Relaxed structures: PtCu3Al8

Biaxial strain was applied to PtCu3Al8 in the (001) plane. Positive strain is tensile. Indices refer to the conventional cell of the ordered crystal (C222). On the tetragonal axes of the simpler crystal in which Cu and Pt aren't told apart, (001) is of the type {110}. The atoms and the rest of the lattice relaxed, so that the only stress is the imposed one.

PtCu3Al8 (C222), -1.5% biaxial strain in the (001) plane, relaxed in PBEsol (VASP):
{"group": "C222", "cell": {"a": 4.834, "b": 8.355, "c": 8.696}, "sites": [["Al", "4k", 0.25, 0.25, 0.5919], ["Al", "4k", 0.25, 0.25, 0.9002], ["Al", "8l", 0.2487, 0.4098, 0.2533], ["Cu", "2a", 0, 0, 0], ["Cu", "2c", 0, 0.5, 0.5], ["Cu", "2d", 0, 0, 0.5], ["Pt", "2b", 0, 0.5, 0]]}

PtCu3Al8 (C222), -0.75% biaxial strain in the (001) plane, relaxed in PBEsol (VASP):
{"group": "C222", "cell": {"a": 4.871, "b": 8.419, "c": 8.647}, "sites": [["Al", "4k", 0.25, 0.25, 0.5906], ["Al", "4k", 0.25, 0.25, 0.9014], ["Al", "8l", 0.2485, 0.4094, 0.2533], ["Cu", "2a", 0, 0, 0], ["Cu", "2c", 0, 0.5, 0.5], ["Cu", "2d", 0, 0, 0.5], ["Pt", "2b", 0, 0.5, 0]]}

PtCu3Al8 (C222), +0.75% biaxial strain in the (001) plane, relaxed in PBEsol (VASP):
{"group": "C222", "cell": {"a": 4.944, "b": 8.546, "c": 8.529}, "sites": [["Al", "4k", 0.25, 0.25, 0.5875], ["Al", "4k", 0.25, 0.25, 0.904], ["Al", "8l", 0.2494, 0.4085, 0.2531], ["Cu", "2a", 0, 0, 0], ["Cu", "2c", 0, 0.5, 0.5], ["Cu", "2d", 0, 0, 0.5], ["Pt", "2b", 0, 0.5, 0]]}

PtCu3Al8 (C222), +1.5% biaxial strain in the (001) plane, relaxed in PBEsol (VASP):
{"group": "C222", "cell": {"a": 4.981, "b": 8.61, "c": 8.462}, "sites": [["Al", "4k", 0.25, 0.25, 0.5858], ["Al", "4k", 0.25, 0.25, 0.9054], ["Al", "8l", 0.2498, 0.408, 0.2532], ["Cu", "2a", 0, 0, 0], ["Cu", "2c", 0, 0.5, 0.5], ["Cu", "2d", 0, 0, 0.5], ["Pt", "2b", 0, 0.5, 0]]}

PtCu3Al8 (C222), +1.5% biaxial strain in the (001) plane, other dimensions held, relaxed in PBEsol (VASP):
{"group": "C222", "cell": {"a": 4.981, "b": 8.61, "c": 8.593}, "sites": [["Al", "4k", 0.25, 0.25, 0.5875], ["Al", "4k", 0.25, 0.25, 0.9047], ["Al", "8l", 0.2488, 0.4088, 0.2528], ["Cu", "2a", 0, 0, 0], ["Cu", "2c", 0, 0.5, 0.5], ["Cu", "2d", 0, 0, 0.5], ["Pt", "2b", 0, 0.5, 0]]}
